Relaxed structures: CoCuAl3

In CoCuAl3, one Al atom in 21 (next to 3 Co) was replaced by Ga or Pb. All runs used one cell of 35 atoms, in which the atoms and the lattice relaxed.

CoCuAl3 (R3m), spin-polarized, relaxed in r2SCAN (doubtful):
{"group": "R3m", "cell": {"a": 2.762, "c": 31.321}, "sites": [["Al", "3a", 0, 0, 0.3996], ["Al", "3a", 0, 0, 0.8061], ["Al", "3a", 0, 0, 0.9929], ["Co", "3a", 0, 0, 0.5989], ["Cu", "3a", 0, 0, 0.2026]]}

Ga substituting for Al (next to 3 Co) in CoCuAl3 (R3m), 1 in 21, spin-polarized, relaxed in PBEsol:
{"group": "R3", "cell": {"a": 7.22, "c": 31.643}, "sites": [["Al", "3a", 0, 0, 0.1926], ["Al", "3a", 0, 0, 0.6012], ["Al", "9b", 0.0471, 0.8091, 0.2678], ["Al", "9b", 0.0477, 0.8096, 0.859], ["Al", "9b", 0.0481, 0.8101, 0.6765], ["Al", "9b", 0.1427, 0.4283, 0.1927], ["Al", "9b", 0.1429, 0.4286, 0.6006], ["Al", "9b", 0.1429, 0.4292, 0.0098], ["Co", "3a", 0, 0, 0.401], ["Co", "9b", 0.0487, 0.8065, 0.0678], ["Co", "9b", 0.1436, 0.4275, 0.4008], ["Cu", "3a", 0, 0, 0.7956], ["Cu", "9b", 0.0479, 0.8103, 0.4626], ["Cu", "9b", 0.1427, 0.4287, 0.7957], ["Ga", "3a", 0, 0, 0.01]]}

Ga substituting for Al (next to 3 Co) in CoCuAl3 (R3m), 1 in 21, spin-polarized, relaxed in r2SCAN (doubtful):
{"group": "R3", "cell": {"a": 7.309, "c": 31.339}, "sites": [["Al", "3a", 0, 0, 0.3995], ["Al", "3a", 0, 0, 0.806], ["Al", "9b", 0.0463, 0.2371, 0.6594], ["Al", "9b", 0.0479, 0.2393, 0.0666], ["Al", "9b", 0.0479, 0.2382, 0.4728], ["Al", "9b", 0.1422, 0.7136, 0.3995], ["Al", "9b", 0.143, 0.7144, 0.8061], ["Al", "9b", 0.1436, 0.7143, 0.9928], ["Co", "3a", 0, 0, 0.5988], ["Co", "9b", 0.0486, 0.2379, 0.2655], ["Co", "9b", 0.1421, 0.7147, 0.5987], ["Cu", "3a", 0, 0, 0.2025], ["Cu", "9b", 0.0474, 0.2379, 0.8693], ["Cu", "9b", 0.1427, 0.714, 0.2026], ["Ga", "3a", 0, 0, 0.9937]]}

Pb substituting for Al (next to 3 Co) in CoCuAl3 (R3m), 1 in 21, spin-polarized, relaxed in PBEsol:
{"group": "R3", "cell": {"a": 7.507, "c": 30.731}, "sites": [["Al", "3a", 0, 0, 0.1904], ["Al", "3a", 0, 0, 0.598], ["Al", "9b", 0.0407, 0.808, 0.2665], ["Al", "9b", 0.0446, 0.8116, 0.6705], ["Al", "9b", 0.0537, 0.8142, 0.8582], ["Al", "9b", 0.1323, 0.4388, 0.0097], ["Al", "9b", 0.144, 0.4338, 0.6004], ["Al", "9b", 0.1497, 0.4193, 0.1937], ["Co", "3a", 0, 0, 0.4043], ["Co", "9b", 0.0595, 0.719, 0.0671], ["Co", "9b", 0.1486, 0.4647, 0.3992], ["Cu", "3a", 0, 0, 0.7976], ["Cu", "9b", 0.0845, 0.5747, 0.1328], ["Cu", "9b", 0.1512, 0.4386, 0.7919], ["Pb", "3a", 0, 0, 0.0397]]}

Pb substituting for Al (next to 3 Co) in CoCuAl3 (R3m), 1 in 21, spin-polarized, relaxed in r2SCAN (doubtful):
{"group": "R3", "cell": {"a": 7.508, "c": 31.336}, "sites": [["Al", "3a", 0, 0, 0.1915], ["Al", "3a", 0, 0, 0.5966], ["Al", "9b", 0.0434, 0.8105, 0.2654], ["Al", "9b", 0.0459, 0.81, 0.8603], ["Al", "9b", 0.0484, 0.8131, 0.6664], ["Al", "9b", 0.1296, 0.4356, 0.0076], ["Al", "9b", 0.143, 0.436, 0.5996], ["Al", "9b", 0.1439, 0.4218, 0.1936], ["Co", "3a", 0, 0, 0.4039], ["Co", "9b", 0.0519, 0.6942, 0.063], ["Co", "9b", 0.1433, 0.4745, 0.3996], ["Cu", "3a", 0, 0, 0.799], ["Cu", "9b", 0.0742, 0.8278, 0.4665], ["Cu", "9b", 0.1518, 0.422, 0.7964], ["Pb", "3a", 0, 0, 0.0536]]}
